Relaxed structures: Rb2BaZn2S4

The Ba and Rb atoms of Rb2BaZn2S4 were arranged in different patterns on the sites that they share. All patterns used one cell of 18 atoms with 6 of these sites, and the atoms and the lattice relaxed.

Rb2BaZn2S4 (P-1), relaxed in r2SCAN (VASP):
{"group": "P-1", "cell": {"a": 4.144, "b": 8.52, "c": 8.56, "alpha": 64.17, "beta": 89.97, "gamma": 75.94}, "sites": [["Ba", "1a", 0, 0, 0], ["Rb", "2i", 0.1218, 0.757, 0.5686], ["S", "2i", 0.2144, 0.5706, 0.1396], ["S", "2i", 0.4748, 0.05, 0.2448], ["Zn", "2i", 0.328, 0.3437, 0.0386]]}

Rb2BaZn2S4 (started in P-1), relaxed in PBEsol (GPAW) (doubtful: it relaxed to a cell whose proportions differ from the given one's by over 8%):
{"group": "C2/m", "cell": {"a": 16.354, "b": 4.092, "c": 8.457, "beta": 116.61}, "sites": [["Ba", "2a", 0, 0, 0], ["Rb", "4i", 0.1216, 0, 0.5702], ["S", "4i", 0.0242, 0.5, 0.7522], ["S", "4i", 0.2147, 0, 0.1415], ["Zn", "4i", 0.1717, 0.5, 0.9628]]}

Rb2BaZn2S4 (P1), relaxed in PBEsol (GPAW):
18
Lattice="0.0098 -8.092 0.009 8.3162 2.014 -0.9936 -3.7297 -0.0047 7.9473" pbc="T T T"
Zn 5.416 -0.095 -0.359
Zn 5.477 -3.973 -0.304
Rb 0.14 -4.045 0.035
S 3.293 -4.014 0.62
S 3.204 -0.028 0.6
S 7.18 0.016 1.043
S 7.26 -4.087 1.068
Rb 4.935 -6.078 2.474
Rb 3.719 -2.043 3.25
Ba -0.595 -4.057 4.362
Rb -0.125 0.018 4.375
S -2.402 -6.079 5.83
S -2.438 -2.027 5.797
S 1.5 -2.084 6.174
S 1.523 -6.032 6.269
Zn -0.69 -2.044 7.245
Zn -0.662 -6.057 7.292
Ba -3.69 -0.004 7.882

Rb2BaZn2S4 (P-1), P-1 order with 50% unlike pairs, relaxed in PBEsol (GPAW):
{"group": "P-1", "cell": {"a": 7.8, "b": 8.018, "c": 8.659, "alpha": 78.32, "beta": 71.42, "gamma": 74.8}, "sites": [["Ba", "2i", 0.4145, 0.7832, 0.4449], ["Rb", "2i", 0.0067, 0.2427, 0.9997], ["Rb", "2i", 0.4548, 0.3028, 0.1031], ["S", "2i", 0.124, 0.1275, 0.3343], ["S", "2i", 0.1454, 0.6219, 0.3273], ["S", "2i", 0.2903, 0.0004, 0.737], ["S", "2i", 0.2909, 0.5005, 0.7483], ["Zn", "2i", 0.0528, 0.0986, 0.6248], ["Zn", "2i", 0.0572, 0.5707, 0.6276]]}

Rb2BaZn2S4 (P-1), P-1 order with 25% unlike pairs, relaxed in r2SCAN (VASP):
{"group": "P-1", "cell": {"a": 8.075, "b": 8.81, "c": 8.826, "alpha": 118.93, "beta": 90.01, "gamma": 103.21}, "sites": [["Ba", "2i", 0.06, 0.2348, 0.6465], ["Rb", "1a", 0, 0, 0], ["Rb", "1d", 0.5, 0, 0], ["Rb", "2i", 0.4416, 0.7684, 0.3336], ["S", "2i", 0.1075, 0.4482, 0.3021], ["S", "2i", 0.224, 0.9492, 0.6793], ["S", "2i", 0.2525, 0.0575, 0.3215], ["S", "2i", 0.385, 0.5578, 0.6957], ["Zn", "2i", 0.1642, 0.662, 0.6214], ["Zn", "2i", 0.3364, 0.3452, 0.3787]]}

Rb2BaZn2S4 (P-1), P-1 order with 25% unlike pairs, relaxed in PBEsol (GPAW) (doubtful: it relaxed to a cell whose proportions differ from the given one's by over 8%):
{"group": "P-1", "cell": {"a": 7.99, "b": 8.715, "c": 8.721, "alpha": 118.86, "beta": 103.26, "gamma": 90.03}, "sites": [["Ba", "2i", 0.0599, 0.6455, 0.2353], ["Rb", "1a", 0, 0, 0], ["Rb", "1d", 0.5, 0, 0], ["Rb", "2i", 0.4416, 0.3354, 0.7685], ["S", "2i", 0.1076, 0.3005, 0.4477], ["S", "2i", 0.2251, 0.6801, 0.9511], ["S", "2i", 0.2521, 0.3209, 0.0551], ["S", "2i", 0.3857, 0.6977, 0.558], ["Zn", "2i", 0.1648, 0.6208, 0.6613], ["Zn", "2i", 0.3357, 0.3791, 0.3454]]}
